Relaxed structures: In8Te3Se3S2

One point defect at a time was put into In8Te3Se3S2: S-on-Se antisite (site 3 of 3); S-on-In antisite (site 8 of 8); In-on-Te antisite (site 2 of 3). The perfect cell has 32 atoms. Its lattice was held, and the atoms relaxed.

In8Te3Se3S2 (Pm), relaxed in r2SCAN+D3(BJ):
{"group": "Pm", "cell": {"a": 7.081, "b": 4.102, "c": 17.319, "beta": 90.17}, "sites": [["In", "1a", 0.0018, 0, 0.5862], ["In", "1a", 0.6694, 0, 0.0727], ["In", "1a", 0.6698, 0, 0.9121], ["In", "1a", 0.999, 0, 0.4248], ["In", "1b", 0.1832, 0.5, 0.9119], ["In", "1b", 0.1855, 0.5, 0.0732], ["In", "1b", 0.4775, 0.5, 0.5857], ["In", "1b", 0.4813, 0.5, 0.4258], ["S", "1a", 0.341, 0, 0.8498], ["S", "1b", 0.1562, 0.5, 0.6491], ["Se", "1a", 0.3434, 0, 0.1459], ["Se", "1b", 0.1559, 0.5, 0.3517], ["Se", "1b", 0.8439, 0.5, 0.8438], ["Te", "1a", 0.6557, 0, 0.3417], ["Te", "1a", 0.6576, 0, 0.6688], ["Te", "1b", 0.8456, 0.5, 0.1569]]}

In8Te3Se3S2 (Pm), relaxed in rVV10:
{"group": "Pm", "cell": {"a": 7.253, "b": 4.196, "c": 17.058, "beta": 90.13}, "sites": [["In", "1a", 0.0008, 0, 0.4218], ["In", "1a", 0.0029, 0, 0.589], ["In", "1a", 0.6676, 0, 0.0756], ["In", "1a", 0.6688, 0, 0.9097], ["In", "1b", 0.1843, 0.5, 0.9085], ["In", "1b", 0.1865, 0.5, 0.0755], ["In", "1b", 0.4752, 0.5, 0.5886], ["In", "1b", 0.4802, 0.5, 0.4236], ["S", "1a", 0.3416, 0, 0.8448], ["S", "1b", 0.1558, 0.5, 0.6544], ["Se", "1a", 0.3425, 0, 0.1516], ["Se", "1b", 0.1572, 0.5, 0.3458], ["Se", "1b", 0.844, 0.5, 0.8395], ["Te", "1a", 0.6559, 0, 0.338], ["Te", "1a", 0.6574, 0, 0.6726], ["Te", "1b", 0.8459, 0.5, 0.1611]]}

A neutral S-on-Se antisite (site 3 of 3) in In8Te3Se3S2 (Pm), 32-atom cell, relaxed in r2SCAN+D3(BJ):
32
Lattice="-7.081 4.102 0.0111 7.081 4.102 -0.0111 0.0255 4.102 -17.3187" pbc="T T T"
In 4.774 8.204 -16.063
In 1.36 6.127 -16.037
In -2.33 8.204 -16.039
In 1.36 10.281 -16.037
S -4.612 8.204 -14.936
Se 2.464 8.204 -14.79
Te -1.062 6.15 -14.589
Te -1.062 10.258 -14.589
Te -2.441 8.204 -11.407
Te 4.65 8.204 -11.403
Se -5.97 6.153 -11.22
Se 1.111 6.153 -11.231
In -0.001 4.102 -9.962
In -0.01 8.204 -9.971
In -3.669 6.155 -9.937
In 3.412 6.151 -9.948
In 0.015 4.102 -7.167
In -3.698 6.153 -7.169
In 3.383 6.153 -7.18
In 0.011 8.204 -7.173
S -5.976 6.15 -6.069
S 1.105 6.156 -6.08
Te -2.423 4.102 -5.731
Te 4.656 4.102 -5.743
Se -1.09 2.053 -2.693
Se -1.09 6.151 -2.693
S -4.651 4.102 -2.589
S 2.424 4.102 -2.59
In 1.311 2.046 -1.514
In -2.328 4.102 -1.505
In 4.755 4.102 -1.526
In 1.311 6.158 -1.514

A neutral S-on-Se antisite (site 3 of 3) in In8Te3Se3S2 (Pm), 32-atom cell, relaxed in rVV10:
32
Lattice="-7.2528 4.1961 0.0081 7.2528 4.1961 -0.0081 0.0192 4.1961 -17.0575" pbc="T T T"
In 1.396 6.265 -15.751
In -2.404 8.392 -15.751
In 4.87 8.392 -15.769
In 1.396 10.519 -15.751
S -4.731 8.392 -14.626
Se 2.513 8.392 -14.466
Te -1.091 6.291 -14.297
Te -1.091 10.494 -14.297
Te -2.51 8.392 -11.304
Te 4.759 8.392 -11.294
Se -6.112 6.294 -11.152
Se 1.141 6.294 -11.16
In 0.006 4.196 -9.863
In -0.008 8.392 -9.875
In -3.77 6.295 -9.827
In 3.482 6.293 -9.835
In 0.021 4.196 -7.011
In -3.807 6.294 -7.011
In 3.446 6.294 -7.019
In 0.014 8.392 -7.02
S -6.127 6.291 -5.893
S 1.126 6.298 -5.901
Te -2.486 4.196 -5.58
Te 4.765 4.196 -5.586
Se -1.115 2.1 -2.725
Se -1.115 6.293 -2.725
S -4.76 4.196 -2.636
S 2.487 4.196 -2.632
In 1.351 2.093 -1.546
In -2.391 4.196 -1.526
In 4.863 4.196 -1.541
In 1.351 6.3 -1.546

A neutral S-on-In antisite (site 8 of 8) in In8Te3Se3S2 (Pm), 32-atom cell, spin-polarized, relaxed in r2SCAN+D3(BJ):
32
Lattice="-7.081 4.102 0.0111 7.081 4.102 -0.0111 0.0255 4.102 -17.3187" pbc="T T T"
S -1.372 8.284 -16.747
In 4.585 8.221 -16.039
In 1.365 6.043 -15.823
In 1.314 10.435 -15.777
Te -1.365 6.563 -15.034
Se 2.342 8.24 -14.678
Se -4.631 8.262 -14.485
Te -1.188 10.444 -14.437
Te -2.418 4.153 -11.451
Te -2.445 8.216 -11.408
Se 1.074 6.195 -11.26
Se -6.004 6.17 -11.23
In -0.009 4.135 -9.981
In -3.695 6.173 -9.959
In 3.395 6.193 -10.013
In -0.031 8.228 -9.957
In -0.006 4.121 -7.181
In -3.731 6.152 -7.184
In 3.358 6.175 -7.229
In -0.019 8.218 -7.167
S 1.077 2.067 -6.089
S 1.092 6.169 -6.099
Te 4.605 4.115 -5.766
Te -2.448 4.103 -5.743
Se -1.036 1.796 -2.694
Se -1.091 6.073 -2.629
S 2.309 4.038 -2.481
S -4.668 3.986 -2.408
In -2.282 3.888 -1.753
In 4.65 3.963 -1.482
In 1.289 1.977 -1.302
In 1.246 6.052 -1.251

A neutral S-on-In antisite (site 8 of 8) in In8Te3Se3S2 (Pm), 32-atom cell, spin-polarized, relaxed in rVV10:
32
Lattice="-7.2528 4.1961 0.0081 7.2528 4.1961 -0.0081 0.0192 4.1961 -17.0575" pbc="T T T"
S -1.351 8.467 -16.518
In 4.712 8.389 -15.753
In 1.389 6.173 -15.516
In 1.329 10.655 -15.472
Te -1.407 6.728 -14.762
Se 2.411 8.42 -14.364
Se -4.663 8.433 -14.237
Te -1.2 10.714 -14.1
Te -2.482 4.272 -11.343
Te -2.518 8.408 -11.307
Se 1.088 6.347 -11.189
Se -6.162 6.327 -11.15
In -0.013 4.245 -9.869
In 3.457 6.345 -9.912
In -0.039 8.426 -9.851
In -3.812 6.328 -9.835
In 3.405 6.32 -7.076
In -0.019 4.223 -7.014
In -3.86 6.306 -7.011
In -0.035 8.411 -7.004
S 1.077 2.12 -5.899
S 1.101 6.316 -5.915
Te -2.533 4.2 -5.589
Te 4.694 4.219 -5.598
Se -1.054 1.821 -2.752
Se -1.112 6.198 -2.68
S 2.38 4.118 -2.52
S -4.778 4.064 -2.444
In -2.342 3.957 -1.781
In 4.772 4.041 -1.511
In 1.322 2.017 -1.32
In 1.281 6.174 -1.271

A neutral In-on-Te antisite (site 2 of 3) in In8Te3Se3S2 (Pm), 32-atom cell, relaxed in r2SCAN+D3(BJ):
32
Lattice="-7.081 4.102 0.0111 7.081 4.102 -0.0111 0.0255 4.102 -17.3187" pbc="T T T"
In 1.228 6.161 -16.203
In -2.38 8.204 -16.209
In 1.228 10.248 -16.203
In 4.675 8.204 -16.077
Se -4.712 8.204 -14.969
Se 2.328 8.204 -14.91
Te -1.149 6.179 -14.685
Te -1.149 10.229 -14.685
Te -2.386 4.102 -11.271
Te -2.309 8.204 -11.275
Se 1.188 6.147 -11.147
Se -5.893 6.159 -11.136
In 0.07 4.102 -9.883
In 3.479 6.127 -9.815
In -3.602 6.179 -9.804
In 0.121 8.204 -9.83
In 0.067 4.102 -7.091
In 3.459 5.909 -7.016
In -3.622 6.397 -7.005
In 0.289 8.204 -6.99
S 1.203 2.133 -5.921
S 1.203 6.071 -5.921
Te -2.429 4.102 -5.775
In -2.031 8.204 -5.405
Se -1.241 1.972 -2.866
Se -1.241 6.232 -2.866
S 2.376 4.102 -2.757
S -4.762 4.102 -2.737
In 1.2 2.053 -1.699
In -2.428 4.102 -1.704
In 1.2 6.151 -1.699
In 4.63 4.102 -1.526

A neutral In-on-Te antisite (site 2 of 3) in In8Te3Se3S2 (Pm), 32-atom cell, relaxed in rVV10:
32
Lattice="-7.2528 4.1961 0.0081 7.2528 4.1961 -0.0081 0.0192 4.1961 -17.0575" pbc="T T T"
In 1.308 6.301 -15.86
In -2.421 8.392 -15.85
In 1.308 10.484 -15.86
In 4.809 8.392 -15.681
Se -4.799 8.392 -14.578
Se 2.406 8.392 -14.512
Te -1.129 6.327 -14.325
Te -1.129 10.458 -14.325
Te -2.435 8.392 -11.263
Se -6.062 6.314 -11.153
Se 1.191 6.274 -11.161
Te 4.754 8.392 -11.249
In 0.028 4.196 -9.862
In 0.078 8.392 -9.865
In -3.737 6.321 -9.75
In 3.515 6.267 -9.758
In -0.003 4.196 -7.013
In 0.256 8.392 -6.965
In 3.49 5.993 -6.897
In -3.762 6.596 -6.888
S 1.164 2.183 -5.834
S 1.164 6.209 -5.834
Te -2.55 4.196 -5.682
In -2.043 8.392 -5.18
Se -1.237 2.016 -2.813
S 2.509 4.196 -2.752
Se -1.237 6.376 -2.813
S -4.842 4.196 -2.738
In 1.29 2.107 -1.68
In -2.477 4.196 -1.658
In 1.29 6.285 -1.68
In 4.774 4.196 -1.434
